Relaxed structures: Ti2CrIr

In Ti2CrIr, a fraction x of the Cr atoms was replaced by V. Every composition used one cell of 16 atoms with 4 of these sites, and the atoms and the lattice relaxed.

Ti2CrIr (Fm-3m), spin-polarized, relaxed in PBEsol (VASP):
{"group": "Fm-3m", "cell": {"a": 6.058}, "sites": [["Cr", "4a", 0, 0, 0], ["Ir", "4b", 0, 0, 0.5], ["Ti", "8c", 0.25, 0.25, 0.25]]}

Ti2CrIr (Fm-3m), spin-polarized, relaxed in LAK (VASP) (doubtful):
{"group": "Fm-3m", "cell": {"a": 6.217}, "sites": [["Cr", "4a", 0, 0, 0], ["Ir", "4b", 0, 0, 0.5], ["Ti", "8c", 0.25, 0.25, 0.25]]}

Ti8V3CrIr4 (Pm-3m), spin-polarized, relaxed in LAK (VASP) (doubtful):
{"group": "Pm-3m", "cell": {"a": 6.269}, "sites": [["Cr", "1b", 0.5, 0.5, 0.5], ["Ir", "1a", 0, 0, 0], ["Ir", "3c", 0, 0.5, 0.5], ["Ti", "8g", 0.2509, 0.2509, 0.2509], ["V", "3d", 0, 0, 0.5]]}

Ti2VIr (Fm-3m), spin-polarized, relaxed in PBEsol (VASP):
{"group": "Fm-3m", "cell": {"a": 6.133}, "sites": [["Ir", "4b", 0, 0, 0.5], ["Ti", "8c", 0.25, 0.25, 0.25], ["V", "4a", 0, 0, 0]]}

Ti2VIr (Fm-3m), spin-polarized, relaxed in LAK (VASP) (doubtful):
{"group": "Fm-3m", "cell": {"a": 6.287}, "sites": [["Ir", "4b", 0, 0, 0.5], ["Ti", "8c", 0.25, 0.25, 0.25], ["V", "4a", 0, 0, 0]]}
